Relaxed structures: Cd2SSe

In Cd2SSe, one S atom in 7 was replaced by N, F or P. All runs used one cell of 28 atoms, in which the atoms and the lattice relaxed.

N substituting for S in Cd2SSe (R3m), 1 in 7, relaxed in PBEsol (GPAW):
{"group": "R3", "cell": {"a": 10.941, "c": 20.573}, "sites": [["Cd", "3a", 0, 0, 0.1385], ["Cd", "3a", 0, 0, 0.6648], ["Cd", "9b", 0.0407, 0.8361, 0.8009], ["Cd", "9b", 0.0497, 0.8081, 0.3134], ["Cd", "9b", 0.143, 0.429, 0.6481], ["Cd", "9b", 0.1464, 0.4284, 0.1391], ["N", "3a", 0, 0, 0.7685], ["S", "9b", 0.0524, 0.807, 0.4351], ["S", "9b", 0.1428, 0.423, 0.7695], ["Se", "3a", 0, 0, 0.2665], ["Se", "9b", 0.0479, 0.8109, 0.9302], ["Se", "9b", 0.1486, 0.4376, 0.2675]]}

F substituting for S in Cd2SSe (R3m), 1 in 7, relaxed in PBEsol (GPAW):
28
Lattice="-6.3835 1.1584 6.8562 2.0579 -6.0799 6.8428 4.2561 4.8791 6.8132" pbc="T T T"
Se -0.017 -0.061 2.495
S 2.067 -1.303 6.023
S -2.141 -1.207 6.026
S -0.112 2.446 5.984
Cd -0.072 -2.533 6.743
Cd -2.201 1.218 6.825
Cd 1.626 0.96 6.934
Se -0.066 -2.444 9.381
Se -2.158 1.218 9.48
Se 2.079 1.225 9.454
Cd 2.027 -3.707 10.294
Cd -2.21 -3.609 10.31
Cd 4.225 -0.014 10.304
Cd 2.11 3.704 10.323
Cd -4.276 -0.035 10.361
Cd -0.041 -0.033 10.377
Cd -2.064 3.652 10.424
F -1.703 3.87 12.691
S -2.212 -3.664 12.835
S 4.19 -0.089 12.824
S -0.104 0.031 12.886
Cd -0.011 2.492 13.544
Cd 2.025 -1.193 13.608
Cd -2.151 -1.262 13.696
Se 2.043 -1.194 16.246
Se -0.107 2.431 16.175
Se -2.186 -1.324 16.337
Cd -0.018 -0.054 20.377

P substituting for S in Cd2SSe (R3m), 1 in 7, spin-polarized, relaxed in PBEsol (GPAW):
{"group": "R3", "cell": {"a": 11.129, "c": 20.59}, "sites": [["Cd", "3a", 0, 0, 0.2827], ["Cd", "3a", 0, 0, 0.7912], ["Cd", "9b", 0.0469, 0.8133, 0.947], ["Cd", "9b", 0.0497, 0.8104, 0.4569], ["Cd", "9b", 0.1403, 0.4284, 0.2815], ["Cd", "9b", 0.1442, 0.4303, 0.7894], ["P", "3a", 0, 0, 0.912], ["S", "9b", 0.0448, 0.8085, 0.5789], ["S", "9b", 0.1441, 0.4302, 0.9116], ["Se", "3a", 0, 0, 0.4105], ["Se", "9b", 0.048, 0.8079, 0.0763], ["Se", "9b", 0.1419, 0.4289, 0.4095]]}
